Relaxed structures: Ni7CuIn4

In Ni7CuIn4, every Cu atom was replaced by Co, Pd or Au. Each began in the structure of Ni7CuIn4, and the atoms and the lattice relaxed within its symmetry.

Ni7CuIn4 (P-6m2), unstable to distortion according to a learned potential, relaxed in PBEsol (VASP):
{"group": "P-6m2", "cell": {"a": 4.258, "c": 10.392}, "sites": [["Cu", "1e", "2/3", "1/3", 0], ["In", "1c", "1/3", "2/3", 0], ["In", "1d", "1/3", "2/3", 0.5], ["In", "2i", "2/3", "1/3", 0.2539], ["Ni", "1f", "2/3", "1/3", 0.5], ["Ni", "2g", 0, 0, 0.1262], ["Ni", "2g", 0, 0, 0.3755], ["Ni", "2h", "1/3", "2/3", 0.2497]]}

Ni7CoIn4 (P-6m2), spin-polarized, unstable to distortion according to a learned potential, relaxed in PBEsol (VASP):
{"group": "P-6m2", "cell": {"a": 4.261, "c": 10.257}, "sites": [["Co", "1e", "2/3", "1/3", 0], ["In", "1c", "1/3", "2/3", 0], ["In", "1d", "1/3", "2/3", 0.5], ["In", "2i", "2/3", "1/3", 0.2504], ["Ni", "1f", "2/3", "1/3", 0.5], ["Ni", "2g", 0, 0, 0.1229], ["Ni", "2g", 0, 0, 0.3744], ["Ni", "2h", "1/3", "2/3", 0.2489]]}

Ni7PdIn4 (P-6m2), unstable to distortion according to a learned potential, relaxed in PBEsol (VASP):
{"group": "P-6m2", "cell": {"a": 4.305, "c": 10.436}, "sites": [["In", "1c", "1/3", "2/3", 0], ["In", "1d", "1/3", "2/3", 0.5], ["In", "2i", "2/3", "1/3", 0.2567], ["Ni", "1f", "2/3", "1/3", 0.5], ["Ni", "2g", 0, 0, 0.1318], ["Ni", "2g", 0, 0, 0.3765], ["Ni", "2h", "1/3", "2/3", 0.2492], ["Pd", "1e", "2/3", "1/3", 0]]}

Ni7AuIn4 (P-6m2), unstable to distortion according to a learned potential, relaxed in r2SCAN (VASP):
{"group": "P-6m2", "cell": {"a": 4.353, "c": 10.607}, "sites": [["Au", "1e", "2/3", "1/3", 0], ["In", "1c", "1/3", "2/3", 0], ["In", "1d", "1/3", "2/3", 0.5], ["In", "2i", "2/3", "1/3", 0.2619], ["Ni", "1f", "2/3", "1/3", 0.5], ["Ni", "2g", 0, 0, 0.1361], ["Ni", "2g", 0, 0, 0.3779], ["Ni", "2h", "1/3", "2/3", 0.2515]]}
